SrYSe2F (P4/nmm)

The starting structure is a calculated one from the Alexandria database (agm004990606).

Our DFT code relaxed the cell in HSE06, with our DFT code's soft PAW datasets, plane waves to 420 eV, Gaussian smearing of 0.02 eV. That geometry also served for TASK (GPAW). A copy was also relaxed with r2SCAN (our DFT code) and the machine-learned potential PET-MAD-S 1.6+D3(BJ).

Computing times, on virtual CPUs of a shared AMD EPYC server
Method | k-points | One run
HSE06 (our DFT code) | 6×6×2 | 2.1 min on 2 CPUs
r2SCAN (our DFT code) | 6×6×2 | 52 s on 1 CPU
TASK (GPAW) | 6×6×2 | not given
TASK (VASP) | 6×6×2 | not given
B3PW91 (VASP) | 3×3×1 | not given
PET-MAD-S 1.6+D3(BJ) | n/a | under 1 s on 1 CPU
One run is the wall time to compute the 10-atom cell from scratch, at fixed geometry with those k-points, plus any analysis of its bands, orbitals and charges, which differs between methods.

The crystal is tetragonal, P4/nmm (No. 129, origin choice 1), with a = 4.102 Å, c = 14.463 Å. Its sites are F 2a (0, 0, 0); Se 2c (1/2, 0, 0.4106), 2c (0, 1/2, 0.1988); Sr 2c (1/2, 0, 0.0976); Y 2c (0, 1/2, 0.3783). Sr has 4 F at 2.49 Å; Y has 6 Se at 2.59 to 3.05 Å.

Property | Method and value
Band gap (eV) | HSE06 gives 0.78, r2SCAN gives 0.38, TASK gives 1.00
Formation energy (eV/atom) | HSE06 gives −2.699, r2SCAN gives −2.807, PET-MAD-S 1.6+D3(BJ) gives −2.850
Volume per atom (Å³) | HSE06 gives 24.33, r2SCAN gives 24.29, PET-MAD-S 1.6+D3(BJ) gives 23.94
Bulk modulus (GPa) | PET-MAD-S 1.6+D3(BJ) gives 56
Harmonic-mean electron mass (m_e) | r2SCAN gives 0.371
Shear modulus (GPa) | PET-MAD-S 1.6+D3(BJ) gives 15

Local-orbital PBEsol in the program CP2K disagrees on the band gap, giving 0.00 eV. PBEsol in our DFT code disagrees on the band gap, giving 0.00 eV.

At 0 K, HSE06 finds no imaginary vibration at the zone centre, though PBEsol in the program VASP finds a vibration that is very soft or unstable.